Relaxed structures: Cu3Al

In Cu3Al, every Al atom was replaced by Ni or Pt. Each began in the structure of Cu3Al, and the atoms and the lattice relaxed within its symmetry.

Cu3Al (Pm-3m), relaxed in rMS-RPBEl (VASP):
{"group": "Pm-3m", "cell": {"a": 3.658}, "sites": [["Al", "1b", 0.5, 0.5, 0.5], ["Cu", "3d", 0, 0, 0.5]]}

Cu3Al (Pm-3m), relaxed in LAK (VASP):
{"group": "Pm-3m", "cell": {"a": 3.702}, "sites": [["Al", "1b", 0.5, 0.5, 0.5], ["Cu", "3d", 0, 0, 0.5]]}

Cu3Al (Pm-3m), relaxed in HSE06 (VASP):
{"group": "Pm-3m", "cell": {"a": 3.682}, "sites": [["Al", "1b", 0.5, 0.5, 0.5], ["Cu", "3d", 0, 0, 0.5]]}

Cu3Ni (Pm-3m), relaxed in LDA (ABINIT):
{"group": "Pm-3m", "cell": {"a": 3.488}, "sites": [["Cu", "3d", 0, 0, 0.5], ["Ni", "1b", 0.5, 0.5, 0.5]]}

Cu3Ni (Pm-3m), relaxed in rMS-RPBEl (VASP):
{"group": "Pm-3m", "cell": {"a": 3.547}, "sites": [["Cu", "3d", 0, 0, 0.5], ["Ni", "1b", 0.5, 0.5, 0.5]]}

Cu3Ni (Pm-3m), relaxed in LAK (VASP):
{"group": "Pm-3m", "cell": {"a": 3.622}, "sites": [["Cu", "3d", 0, 0, 0.5], ["Ni", "1b", 0.5, 0.5, 0.5]]}

Cu3Pt (Pm-3m), relaxed in rMS-RPBEl (VASP):
{"group": "Pm-3m", "cell": {"a": 3.681}, "sites": [["Cu", "3d", 0, 0, 0.5], ["Pt", "1b", 0.5, 0.5, 0.5]]}

Cu3Pt (Pm-3m), relaxed in LAK (VASP):
{"group": "Pm-3m", "cell": {"a": 3.756}, "sites": [["Cu", "3d", 0, 0, 0.5], ["Pt", "1b", 0.5, 0.5, 0.5]]}

Cu3Ni (Pm-3m), held on the lattice of Cu3Al, spin-polarized, relaxed in r2SCAN (VASP):
{"group": "Pm-3m", "cell": {"a": 3.644}, "sites": [["Cu", "3d", 0, 0, 0.5], ["Ni", "1b", 0.5, 0.5, 0.5]]}

Cu3Ni (Pm-3m), held on the lattice of Cu3Al, spin-polarized, relaxed in PBEsol (Quantum ESPRESSO):
{"group": "Pm-3m", "cell": {"a": 3.629}, "sites": [["Cu", "3d", 0, 0, 0.5], ["Ni", "1b", 0.5, 0.5, 0.5]]}

Cu3Ni (Pm-3m), held on the lattice of Cu3Al, spin-polarized, relaxed in LDA (ABINIT):
{"group": "Pm-3m", "cell": {"a": 3.586}, "sites": [["Cu", "3d", 0, 0, 0.5], ["Ni", "1b", 0.5, 0.5, 0.5]]}

Cu3Ni (Pm-3m), held on the lattice of Cu3Al, spin-polarized, relaxed in rMS-RPBEl (VASP):
{"group": "Pm-3m", "cell": {"a": 3.658}, "sites": [["Cu", "3d", 0, 0, 0.5], ["Ni", "1b", 0.5, 0.5, 0.5]]}

Cu3Ni (Pm-3m), held on the lattice of Cu3Al, spin-polarized, relaxed in LAK (VASP):
{"group": "Pm-3m", "cell": {"a": 3.702}, "sites": [["Cu", "3d", 0, 0, 0.5], ["Ni", "1b", 0.5, 0.5, 0.5]]}
